Tetragonal NdCuSi from first principles

NdCuSi was modelled from NdRuSi (P4/nmm) by replacing Ru by Cu.

We optimised the atoms and lattice with plane-wave PBEsol in VASP, keeping the symmetry. We then ran r2SCAN+SOC (VASP) on the result.

Computing times, on virtual CPUs of a shared Intel Xeon server
Method | k-points | One run
PBEsol (VASP) | 9×9×6 | 2.2 min on 6 CPUs
r2SCAN+SOC (VASP) | 9×9×6 | 22 min on 16 CPUs
r2SCAN (VASP) | 9×9×6 | 9.6 min on 16 CPUs
One run is the wall time to compute the 6-atom cell from scratch, at fixed geometry with those k-points, plus any analysis of its bands, orbitals and charges, which differs between methods.

PBEsol: Without U the 4f levels lie too near the Fermi level. r2SCAN+SOC: Without U the 4f levels lie too near the Fermi level; the spins' axis needn't be the easy one; such a functional's orbital moments tend to be too small, by 30 to 50% in metallic Fe and Co and several times over in CoO; the orbital moments and any gap depend on which of an open shell's states the run finds, which needn't be the lowest. Bulk NdCuSi was computed with parallel spins. At its relaxed geometry under PBEsol, one antiparallel start ends within 15 meV per magnetic atom, so the true order is left open.

The crystal is tetragonal (P4/nmm). Its primitive cell in JSON:
{"lattice_angstrom": [[4.093, 0.0, 0.0], [0.0, 4.093, 0.0], [0.0, 0.0, 6.6494]], "species": ["Si", "Si", "Cu", "Cu", "Nd", "Nd"], "fractional": [[0.5, 0.0, 0.8025], [0.0, 0.5, 0.1975], [0.0, 0.0, 0.0], [0.5, 0.5, 0.0], [0.5, 0.0, 0.3352], [0.0, 0.5, 0.6648]]}

Property | PBEsol | r2SCAN+SOC
Formation energy (eV/atom) | −0.551 | n/a
Spin moment per atom (μB) | 1.17 | 1.18
Volume per atom (Å³) | 18.57 | n/a

It has no band gap in PBEsol, and the states at the Fermi level are mainly Nd f. r2SCAN in the program VASP disagrees on the volume per atom, giving 19.98 Å³.

A sample of this composition has been made, with a cell that fits P63/mmc (Gupta et al., 2013).

At 0 K, the machine-learned potential SevenNet-l3i5 finds no imaginary vibration in a supercell of 48 atoms.